Sc4Mn2Pb5 (Ibam)

The starting structure is that of Sc6Pb5 (Ibam), with the Sc on one of its sites replaced by Mn.

VASP relaxed the atoms and the lattice in PBE, with PBE PAW potentials (Sc_sv, Mn_pv, Pb_d), a 520 eV cutoff, Gaussian smearing of 0.1 eV and 5×5×5 k-points along the computed cell's own vectors. The spins are collinear and spin–orbit coupling is left out, so no moment has an orbital part. An atom's moment is the part within a sphere round it, so the atoms' moments needn't add up to the cell's. In a test, such moments on V to Ni lay typically 0.2 to 0.4 μB from measured ordered moments. In a test, a search of spin orders like the one below ended with antiparallel spins for three in four known antiferromagnets, and with parallel ones for seven in eight ferromagnets.

Computing times, on virtual CPUs of a shared Intel Xeon server
Method | k-points | Work | Runs | Total CPU time
PBE (VASP) | 5×5×5 | 1 cell of 22 atoms, relaxed | 5 | 13 h
A total includes any relaxation, mostly from another method's geometry, and further runs for band edges, spin states, other properties or references, whose cells and meshes can differ.

The PBE formation energy is against the pure elements, each relaxed by the same method, and has no fitted corrections. In a test on known compounds, such values lay typically 0.05 eV per atom from measured enthalpies, and over 0.18 in one case of ten. It doesn't show whether the crystal is stable against other compounds.

The crystal is orthorhombic (Ibam). Its 22-atom cell in POSCAR format:
Sc4Mn2Pb5
1.0
0 0 5.9923
9.0939 0 0
-4.547 9.361 2.9962
Sc Mn Pb
8 4 10
Direct
0.3541 0.0468 0.2917
0.0593 0.2105 0.8813
0.8541 0.2449 0.2917
0.1459 0.7551 0.7083
0.4407 0.3292 0.1187
0.5593 0.6708 0.8813
0.9407 0.7895 0.1187
0.6459 0.9532 0.7083
0.0497 0.7003 0.4005
0.9503 0.2997 0.5995
0.4503 0.2997 0.5995
0.5497 0.7003 0.4005
0.417 0.6845 0.166
0.2117 0.9923 0.5766
0.917 0.4815 0.166
0.25 0 0
0.7117 0.5844 0.5766
0.583 0.3155 0.834
0.2883 0.4156 0.4234
0.7883 0.0077 0.4234
0.083 0.5185 0.834
0.75 0 0

Spin moments in μB, in the same order of atoms:
PBE: −0.06 −0.08 −0.06 −0.06 −0.08 −0.08 −0.08 −0.06 3.53 3.53 3.53 3.53 −0.08 −0.06 −0.08 −0.01 −0.06 −0.08 −0.06 −0.06 −0.08 −0.01

Property | Method and value
Net spin moment of the 22-atom cell | PBE gives 12.88 μB
Formation energy | PBE gives −0.147 eV/atom
Volume | PBE gives 23.19 Å³ per atom

In PBE the state given has parallel spins, and no gap or one of under 0.1 eV. Its spins started with sizes of 4 μB on Mn. The crystal was first relaxed from a start with parallel spins, and two other patterns of signs were then tried at that geometry. The first state is the one given. The nearest other had antiparallel spins that cancel, and lay 29 meV per atom of Mn above it. An order that wasn't tried may lie lower. The relaxation kept the symmetry of the atoms and their starting spins. Any distortions of under 0.02 Å were then averaged out.